Relaxed structures: Y3InN4

In Y3InN4, every Y atom was replaced by Al, Ga, Lu or Bi. Each began in the structure of Y3InN4, and the atoms and the lattice relaxed within its symmetry.

Lu3InN4 (I4/mmm), relaxed in r2SCAN:
{"group": "I4/mmm", "cell": {"a": 4.728, "c": 9.453}, "sites": [["In", "2a", 0, 0, 0], ["Lu", "2b", 0, 0, 0.5], ["Lu", "4d", 0, 0.5, 0.25], ["N", "4c", 0, 0.5, 0], ["N", "4e", 0, 0, 0.2548]]}

Bi3InN4 (I4/mmm), unstable to distortion according to a learned potential, relaxed in PBEsol:
{"group": "I4/mmm", "cell": {"a": 5.018, "c": 9.898}, "sites": [["Bi", "2b", 0, 0, 0.5], ["Bi", "4d", 0, 0.5, 0.25], ["In", "2a", 0, 0, 0], ["N", "4c", 0, 0.5, 0], ["N", "4e", 0, 0, 0.2319]]}

Bi3InN4 (I4/mmm), held on the lattice of Y3InN4, relaxed in PBEsol:
{"group": "I4/mmm", "cell": {"a": 4.821, "c": 9.606}, "sites": [["Bi", "2b", 0, 0, 0.5], ["Bi", "4d", 0, 0.5, 0.25], ["In", "2a", 0, 0, 0], ["N", "4c", 0, 0.5, 0], ["N", "4e", 0, 0, 0.2321]]}
